Relaxed structures: SnPtS3Se

One point defect at a time was put into SnPtS3Se: S-on-Se antisite; Sn-on-Pt antisite. The perfect cell has 36 atoms. Its lattice was held, and the atoms relaxed.

SnPtS3Se (Cm), relaxed in r2SCAN+D3(BJ)-ATM:
{"group": "Cm", "cell": {"a": 13.288, "b": 3.638, "c": 6.291, "beta": 117.53}, "sites": [["Pt", "2a", 0.4987, 0.5, 0.0007], ["S", "2a", 0.1073, 0.5, 0.2522], ["S", "2a", 0.3793, 0.5, 0.1964], ["S", "2a", 0.39, 0, 0.7458], ["Se", "2a", 0.128, 0, 0.8108], ["Sn", "2a", 0.4967, 0, 0.4941]]}

A neutral S-on-Se antisite in SnPtS3Se (Cm), 36-atom cell, relaxed in r2SCAN+D3(BJ):
36
Lattice="-3.7503 -5.4511 -5.4923 3.7503 -5.4511 5.4923 -9.4055 5.4511 5.7385" pbc="T T T"
Sn -5.19 -3.634 -2.718
S -7.319 -3.634 -1.282
Se -4.344 -5.468 -0.966
Se -4.344 -1.8 -0.966
Pt -0.013 -7.266 0.013
Pt -0.014 -3.634 0.007
Pt -0.013 -0.002 0.013
Pt -6.596 -1.817 0.127
S -2.157 -7.272 1.125
S -2.158 -3.634 1.116
S -2.157 0.003 1.125
S -8.727 -1.817 1.262
S 0.718 -9.085 1.406
S 0.709 -5.443 1.413
S 0.709 -1.825 1.413
S -5.858 -3.634 1.52
S -5.854 0.009 1.502
Sn -1.451 -5.438 2.78
Sn -1.451 -1.83 2.78
Sn -8.008 -3.634 2.911
Sn -7.997 -0.001 2.905
S -3.588 -5.462 4.2
S -3.588 -1.806 4.2
S -10.14 -3.634 4.342
S -10.135 0 4.331
S -10.135 3.634 4.331
S -0.746 -3.634 4.454
Se -7.16 -5.452 4.663
Se -7.16 -1.816 4.663
Se -7.161 1.817 4.662
Pt -2.85 -3.634 5.593
Pt -2.846 -0.001 5.619
S -4.96 -3.634 6.741
S -4.977 0 6.754
S -2.104 -1.826 6.994
Sn -4.247 -1.816 8.397

A neutral S-on-Se antisite in SnPtS3Se (Cm), 36-atom cell, relaxed in rVV10:
36
Lattice="-3.5855 -5.5737 -5.4995 3.5855 -5.5737 5.4995 -9.3885 5.5737 6.0166" pbc="T T T"
Sn -5.062 -3.716 -2.659
S -7.238 -3.716 -1.174
Se -4.211 -5.592 -0.859
Se -4.211 -1.84 -0.859
Pt -0.017 -7.43 0.013
Pt -0.017 -3.716 0.007
Pt -0.017 -0.002 0.013
Pt -6.507 -1.858 0.262
S -2.196 -3.716 1.147
S -2.197 -7.438 1.154
S -2.197 0.007 1.154
S 0.725 -9.29 1.431
S 0.714 -5.565 1.44
S -8.673 -1.858 1.431
S 0.714 -1.867 1.44
S -5.759 -3.716 1.681
S -5.754 0.009 1.662
Sn -1.488 -5.561 2.85
Sn -1.488 -1.871 2.85
Sn -7.953 -3.716 3.118
Sn -7.938 -0.001 3.111
S -3.673 -5.586 4.314
S -3.673 -1.846 4.314
S -10.134 -3.716 4.593
S -0.788 -3.716 4.567
S -10.128 0 4.58
S -10.128 3.716 4.58
Se -7.101 -5.574 4.917
Se -7.101 -1.857 4.917
Se -7.102 1.858 4.916
Pt -2.925 -3.716 5.734
Pt -2.922 0 5.761
S -5.065 -3.716 6.913
S -5.088 0 6.93
S -2.168 -1.867 7.161
Sn -4.352 -1.857 8.61

A neutral S-on-Se antisite in SnPtS3Se (Cm), 36-atom cell, relaxed in r2SCAN+D3(BJ)-ATM:
36
Lattice="-3.8136 -5.4565 -5.5266 3.8136 -5.4565 5.5266 -9.473 5.4565 5.7118" pbc="T T T"
Sn -5.254 -3.638 -2.75
S -7.383 -3.638 -1.312
Se -4.407 -5.474 -0.996
Se -4.407 -1.801 -0.996
Pt -0.012 -7.273 0.014
Pt -0.014 -3.638 0.007
Pt -0.012 -0.002 0.014
Pt -6.662 -1.818 0.096
S -2.157 -7.279 1.125
S -2.16 -3.638 1.114
S -2.157 0.003 1.125
S -8.794 -1.82 1.231
S 0.717 -9.094 1.406
S 0.707 -5.448 1.413
S 0.707 -1.827 1.413
S -5.924 -3.638 1.488
S -5.921 0.009 1.471
Sn -1.454 -5.443 2.782
Sn -1.454 -1.832 2.782
Sn -8.074 -3.638 2.883
Sn -8.064 -0.001 2.876
S -3.591 -5.467 4.205
S -3.591 -1.808 4.205
S -10.205 -3.638 4.316
S -10.201 -0.001 4.305
S -10.201 3.638 4.305
S -0.749 -3.638 4.457
Se -7.225 -5.458 4.637
Se -7.225 -1.818 4.637
Se -7.226 1.819 4.636
Pt -2.854 -3.638 5.596
Pt -2.848 -0.001 5.623
S -4.964 -3.638 6.745
S -4.98 0.001 6.758
S -2.108 -1.828 6.997
Sn -4.251 -1.818 8.403

A neutral Sn-on-Pt antisite in SnPtS3Se (Cm), 36-atom cell, relaxed in r2SCAN+D3(BJ):
36
Lattice="-3.7503 -5.4511 -5.4923 3.7503 -5.4511 5.4923 -9.4055 5.4511 5.7385" pbc="T T T"
Sn -5.19 -3.628 -2.72
S -7.38 -3.504 -1.382
Se -4.185 -5.451 -1.067
Se -4.352 -1.81 -0.972
Pt -0.019 -7.264 0.005
Pt -0.019 -3.638 0.005
Pt -0.021 0 0.005
Pt -6.601 -1.799 0.126
S -2.16 -7.271 1.112
S -2.16 -3.631 1.112
S -2.16 0 1.134
S -8.732 -1.81 1.26
S 0.711 -9.077 1.392
S 0.705 -5.451 1.406
S 0.711 -1.825 1.392
S -5.857 0 1.524
S -5.816 -3.506 1.613
Sn -1.456 -5.451 2.753
Sn -1.44 -1.823 2.772
Sn -8.015 -3.623 2.907
Sn -8.002 0 2.921
S -3.629 -1.947 4.11
S -3.582 -5.451 4.2
S -10.148 -3.626 4.336
S -10.134 0 4.321
S -10.148 3.626 4.336
Se -0.601 -3.641 4.52
Se -7.17 -5.451 4.647
Se -7.168 -1.82 4.67
Se -7.168 1.82 4.67
Pt -2.851 -3.652 5.618
Sn -2.842 0 5.611
S -4.982 -3.641 6.752
S -5.12 0 6.836
S -2.066 -1.945 7.106
Sn -4.265 -1.828 8.4

A neutral Sn-on-Pt antisite in SnPtS3Se (Cm), 36-atom cell, relaxed in rVV10:
36
Lattice="-3.5855 -5.5737 -5.4995 3.5855 -5.5737 5.4995 -9.3885 5.5737 6.0166" pbc="T T T"
Sn -5.066 -3.708 -2.662
S -7.305 -3.572 -1.274
Se -4.049 -5.574 -0.972
Se -4.221 -1.85 -0.867
Pt -0.021 -7.427 0.004
Pt -0.021 -3.72 0.004
Pt -0.023 0 0.004
Pt -6.513 -1.839 0.26
S -2.2 -7.434 1.139
S -2.2 -3.713 1.139
S -2.203 0 1.16
S 0.715 -9.281 1.418
S 0.707 -5.574 1.434
S 0.715 -1.866 1.418
S -8.677 -1.85 1.432
S -5.754 0 1.687
S -5.716 -3.578 1.772
Sn -1.495 -5.574 2.82
Sn -1.481 -1.866 2.837
Sn -7.953 -3.703 3.117
Sn -7.937 0 3.129
S -3.72 -2.001 4.225
S -3.67 -5.574 4.312
S -10.139 -3.707 4.586
Se -0.636 -3.723 4.632
S -10.118 0 4.568
S -10.139 3.707 4.586
Se -7.108 -5.574 4.904
Se -7.106 -1.862 4.927
Se -7.106 1.862 4.927
Pt -2.928 -3.735 5.76
Sn -2.92 0 5.751
S -5.092 -3.724 6.931
S -5.238 0 7.027
S -2.13 -1.996 7.271
Sn -4.368 -1.87 8.616

A neutral Sn-on-Pt antisite in SnPtS3Se (Cm), 36-atom cell, relaxed in r2SCAN+D3(BJ)-ATM:
36
Lattice="-3.8136 -5.4565 -5.5266 3.8136 -5.4565 5.5266 -9.473 5.4565 5.7118" pbc="T T T"
Sn -5.253 -3.632 -2.752
S -7.443 -3.507 -1.413
Se -4.245 -5.456 -1.097
Se -4.414 -1.812 -1.001
Pt -0.019 -7.271 0.005
Pt -0.019 -3.642 0.005
Pt -0.02 0 0.005
Pt -6.666 -1.801 0.095
S -2.161 -7.279 1.113
S -2.161 -3.634 1.113
S -2.161 0 1.135
S -8.8 -1.812 1.227
S 0.71 -9.086 1.391
S 0.705 -5.456 1.405
S 0.71 -1.827 1.391
S -5.925 0 1.494
S -5.883 -3.508 1.584
Sn -1.456 -5.456 2.755
Sn -1.439 -1.825 2.775
Sn -8.084 -3.627 2.878
Sn -8.071 0 2.892
S -3.629 -1.95 4.114
S -3.583 -5.456 4.204
S -10.216 -3.63 4.311
S -10.204 0 4.295
S -10.216 3.63 4.311
Se -0.601 -3.645 4.525
Se -7.237 -5.456 4.619
Se -7.234 -1.821 4.642
Se -7.234 1.821 4.642
Pt -2.852 -3.656 5.622
Sn -2.842 0 5.615
S -4.986 -3.644 6.754
S -5.125 0 6.839
S -2.07 -1.948 7.111
Sn -4.27 -1.83 8.405
